Hg3Se2Te (C2)

The starting structure is that of HgSe (P3_221), with 1/3 of the Se replaced by Te in one ordered arrangement.

Method
The geometry is from PBEsol (VASP, 450 eV cutoff) under symmetry constraints. Single-point runs followed with G0W0@HSE06 (VASP).

Computing times, on virtual CPUs of a shared AMD EPYC server
Method | k-points | One run
PBEsol (VASP) | 6×6×3 | not given
r2SCAN (our DFT code) | 6×6×3 | 86 s on 1 CPU
M11-L (VASP) | 6×6×3 | not given
HSE06 (our DFT code) | 4×4×2 | 77 s on 1 CPU
PBE0-1/3+SOC (our DFT code) | 4×4×2 | 4.8 min on 4 CPUs
G0W0@HSE06 (VASP) | 3×3×1 | not given
evGW0@PBEsol (VASP) | 3×3×1 | not given
One run is the wall time to compute the 6-atom cell from scratch, at fixed geometry with those k-points, plus any analysis of its bands, orbitals and charges, which differs between methods.

The G0W0@HSE06 gap is rough, as its basis and k-mesh aren't fully converged. Spin-orbit coupling is left out of the properties listed below, though the crystal holds Hg and Te. For the thermal conductivity, force constants were fitted to randomly displaced supercells, with k-meshes of their own, for the phonons' Boltzmann equation with three-phonon, four-phonon and isotope scattering. The crystal is perfect, ordered and at its 0 K volume, and conduction and scattering by electrons are left out. With PBEsol, half of about 90 measured crystals came within a fifth and nine in ten within a factor of 1.7, not counting the softest and most anharmonic, for which no value is given. Heat that tunnels between modes is added, by Wigner's formula. Where vibrations are sensitive to thermal motion, as here, PBEsol has typically come out a sixth too low. A random alloy can conduct several times less than an ordered one, and tens of times less if its masses differ widely. A learned potential lacks long-range dipole forces, and is typically 10 to 25% from DFT.

Structure
The crystal is monoclinic (C2). Its primitive cell in fractional coordinates:
a, b, c = 4.411, 4.411, 9.823 Å; α, β, γ = 88.98°, 88.98°, 58.32°
Se 0.0178 0.4657 0.162
Se 0.5343 0.9822 0.838
Te 0.4588 0.5412 0.5
Hg 0.0058 0.341 0.6755
Hg 0.659 0.9942 0.3245
Hg 0.3241 0.6759 0

Properties
Band gap (eV): PBEsol gives 0.42, G0W0@HSE06 gives 1.13
Formation energy (eV/atom): PBEsol gives −0.147
Volume per atom (Å³): PBEsol gives 27.10
Mean lattice thermal conductivity at 300 K (W/(m K)): PBEsol gives 0.38

In PBEsol the gap is indirect; the valence edge is mainly Te p and Se p; the conduction edge is mainly Te p and Se p. In our DFT code, PBEsol gives a mean lattice thermal conductivity at 300 K of 0.42 W/(m K). The self-consistent evGW0@PBEsol in the program VASP gives a band gap of 0.88 eV. PBE0-1/3 typically makes a semiconductor's gap 1.1 eV too wide. The hybrid PBE0-1/3+SOC in our DFT code disagrees on the band gap, giving 1.66 eV. r2SCAN in our DFT code disagrees on the volume per atom, giving 29.71 Å³.

Stability
At 0 K, PBEsol finds no imaginary vibration at the zone centre.